Relaxed structures: C26H12S8

Hydrostatic pressure was applied to C26H12S8. The atoms and the lattice relaxed at each pressure.

C26H12S8 (P-1), relaxed in rVV10:
{"group": "P-1", "cell": {"a": 5.999, "b": 13.438, "c": 15.225, "alpha": 107.87, "beta": 97.24, "gamma": 91.73}, "sites": [["C", "2i", 0.0311, 0.3679, 0.3511], ["C", "2i", 0.0316, 0.3081, 0.4121], ["C", "2i", 0.0393, 0.2255, 0.693], ["C", "2i", 0.0887, 0.031, 0.9966], ["C", "2i", 0.11, 0.6924, 0.9753], ["C", "2i", 0.1366, 0.5588, 0.6352], ["C", "2i", 0.1567, 0.8361, 0.3017], ["C", "2i", 0.1662, 0.0323, 0.9117], ["C", "2i", 0.1712, 0.2104, 0.6222], ["C", "2i", 0.2018, 0.3382, 0.2914], ["C", "2i", 0.2088, 0.7254, 0.9078], ["C", "2i", 0.2225, 0.9912, 0.7459], ["C", "2i", 0.2298, 0.6198, 0.0044], ["C", "2i", 0.2589, 0.8325, 0.2246], ["C", "2i", 0.2613, 0.5631, 0.5656], ["C", "2i", 0.2846, 0.3697, 0.2195], ["C", "2i", 0.3193, 0.2566, 0.3095], ["C", "2i", 0.3502, 0.0904, 0.9008], ["C", "2i", 0.3584, 0.2855, 0.6439], ["C", "2i", 0.369, 0.3582, 0.7307], ["C", "2i", 0.3847, 0.067, 0.8059], ["C", "2i", 0.4046, 0.6775, 0.8847], ["C", "2i", 0.4417, 0.4994, 0.5354], ["C", "2i", 0.451, 0.9045, 0.245], ["C", "2i", 0.4584, 0.3118, 0.1838], ["C", "2i", 0.4922, 0.9636, 0.3395], ["H", "2i", 0.045, 0.2791, 0.999], ["H", "2i", 0.1361, 0.7807, 0.875], ["H", "2i", 0.1383, 0.1444, 0.5581], ["H", "2i", 0.167, 0.5035, 0.674], ["H", "2i", 0.1877, 0.0839, 0.0601], ["H", "2i", 0.1942, 0.5813, 0.0547], ["H", "2i", 0.1963, 0.7803, 0.1551], ["H", "2i", 0.2188, 0.4327, 0.195], ["H", "2i", 0.4589, 0.1451, 0.9596], ["H", "2i", 0.483, 0.284, 0.5975], ["H", "2i", 0.4843, 0.4458, 0.5753], ["H", "2i", 0.4927, 0.4236, 0.7651], ["S", "2i", 0.0276, 0.949, 0.8031], ["S", "2i", 0.148, 0.336, 0.787], ["S", "2i", 0.1703, 0.6599, 0.5145], ["S", "2i", 0.2342, 0.2157, 0.399], ["S", "2i", 0.2695, 0.9483, 0.63], ["S", "2i", 0.2984, 0.9316, 0.4033], ["S", "2i", 0.4683, 0.5926, 0.9503], ["S", "2i", 0.4793, 0.7852, 0.7621]]}

C26H12S8 (P-1), at 1 GPa, relaxed in rVV10:
{"group": "P-1", "cell": {"a": 5.89, "b": 13.135, "c": 15.004, "alpha": 107.83, "beta": 98.6, "gamma": 91.26}, "sites": [["C", "2i", 0.0354, 0.3661, 0.3498], ["C", "2i", 0.0419, 0.3061, 0.4127], ["C", "2i", 0.044, 0.2308, 0.6929], ["C", "2i", 0.0902, 0.0321, 0.9977], ["C", "2i", 0.0975, 0.6947, 0.9768], ["C", "2i", 0.1375, 0.5597, 0.6375], ["C", "2i", 0.1551, 0.8318, 0.3025], ["C", "2i", 0.1649, 0.0355, 0.9121], ["C", "2i", 0.1762, 0.215, 0.6215], ["C", "2i", 0.2008, 0.7306, 0.911], ["C", "2i", 0.2071, 0.3361, 0.2895], ["C", "2i", 0.2137, 0.9947, 0.7441], ["C", "2i", 0.2149, 0.617, 0.0041], ["C", "2i", 0.2568, 0.8272, 0.2245], ["C", "2i", 0.2601, 0.5639, 0.5667], ["C", "2i", 0.287, 0.3681, 0.2164], ["C", "2i", 0.3303, 0.2533, 0.3089], ["C", "2i", 0.3516, 0.0948, 0.902], ["C", "2i", 0.3697, 0.2904, 0.6452], ["C", "2i", 0.3819, 0.0714, 0.8056], ["C", "2i", 0.3841, 0.3638, 0.7339], ["C", "2i", 0.3972, 0.6796, 0.8874], ["C", "2i", 0.4444, 0.4997, 0.5365], ["C", "2i", 0.4525, 0.9006, 0.2457], ["C", "2i", 0.4637, 0.3089, 0.1809], ["C", "2i", 0.4972, 0.9616, 0.3416], ["H", "2i", 0.0587, 0.2749, 0.9972], ["H", "2i", 0.131, 0.7904, 0.8799], ["H", "2i", 0.1398, 0.1478, 0.5561], ["H", "2i", 0.1729, 0.504, 0.6778], ["H", "2i", 0.1754, 0.5753, 0.0527], ["H", "2i", 0.1914, 0.7734, 0.1539], ["H", "2i", 0.1939, 0.0845, 0.0633], ["H", "2i", 0.2166, 0.432, 0.1909], ["H", "2i", 0.4658, 0.1498, 0.9622], ["H", "2i", 0.4866, 0.5707, 0.2302], ["H", "2i", 0.4953, 0.4465, 0.5783], ["H", "2i", 0.4967, 0.288, 0.5991], ["S", "2i", 0.0176, 0.9518, 0.8015], ["S", "2i", 0.1588, 0.3425, 0.7896], ["S", "2i", 0.1604, 0.6611, 0.5131], ["S", "2i", 0.2507, 0.2125, 0.4004], ["S", "2i", 0.2583, 0.9494, 0.6268], ["S", "2i", 0.3012, 0.9302, 0.4058], ["S", "2i", 0.457, 0.5889, 0.9506], ["S", "2i", 0.4689, 0.79, 0.7639]]}

C26H12S8 (P-1), at 2 GPa, relaxed in rVV10:
{"group": "P-1", "cell": {"a": 5.833, "b": 12.854, "c": 14.876, "alpha": 108.01, "beta": 99.34, "gamma": 90.99}, "sites": [["C", "2i", 0.0391, 0.3647, 0.35], ["C", "2i", 0.0468, 0.2361, 0.6942], ["C", "2i", 0.049, 0.304, 0.4139], ["C", "2i", 0.0911, 0.6938, 0.9766], ["C", "2i", 0.0932, 0.0319, 0.9987], ["C", "2i", 0.1373, 0.5606, 0.6383], ["C", "2i", 0.1544, 0.8275, 0.3024], ["C", "2i", 0.1671, 0.0366, 0.9131], ["C", "2i", 0.1788, 0.2205, 0.6224], ["C", "2i", 0.191, 0.7301, 0.9096], ["C", "2i", 0.207, 0.9981, 0.7433], ["C", "2i", 0.2114, 0.3343, 0.2896], ["C", "2i", 0.218, 0.6181, 0.0071], ["C", "2i", 0.2533, 0.8238, 0.2235], ["C", "2i", 0.2593, 0.5649, 0.567], ["C", "2i", 0.2891, 0.3671, 0.216], ["C", "2i", 0.3383, 0.2503, 0.3095], ["C", "2i", 0.3574, 0.096, 0.9036], ["C", "2i", 0.3764, 0.2963, 0.6479], ["C", "2i", 0.382, 0.074, 0.8061], ["C", "2i", 0.3941, 0.6813, 0.8883], ["C", "2i", 0.3943, 0.3698, 0.7385], ["C", "2i", 0.4475, 0.5008, 0.5377], ["C", "2i", 0.4523, 0.8977, 0.2455], ["C", "2i", 0.4672, 0.3067, 0.1802], ["C", "2i", 0.4975, 0.0414, 0.657], ["H", "2i", 0.0693, 0.2776, 0.9987], ["H", "2i", 0.1139, 0.788, 0.8757], ["H", "2i", 0.1393, 0.1526, 0.5555], ["H", "2i", 0.1753, 0.5045, 0.6795], ["H", "2i", 0.183, 0.7703, 0.1518], ["H", "2i", 0.1832, 0.5767, 0.0574], ["H", "2i", 0.202, 0.0826, 0.0658], ["H", "2i", 0.2156, 0.4322, 0.1905], ["H", "2i", 0.4734, 0.5641, 0.2243], ["H", "2i", 0.478, 0.1494, 0.9648], ["H", "2i", 0.4912, 0.5496, 0.4175], ["H", "2i", 0.4962, 0.7058, 0.3983], ["S", "2i", 0.0113, 0.9543, 0.8009], ["S", "2i", 0.1545, 0.6627, 0.5118], ["S", "2i", 0.1666, 0.3483, 0.7937], ["S", "2i", 0.2469, 0.9526, 0.6245], ["S", "2i", 0.2622, 0.2093, 0.4023], ["S", "2i", 0.3072, 0.9262, 0.4074], ["S", "2i", 0.4619, 0.7943, 0.7644], ["S", "2i", 0.466, 0.5935, 0.956]]}
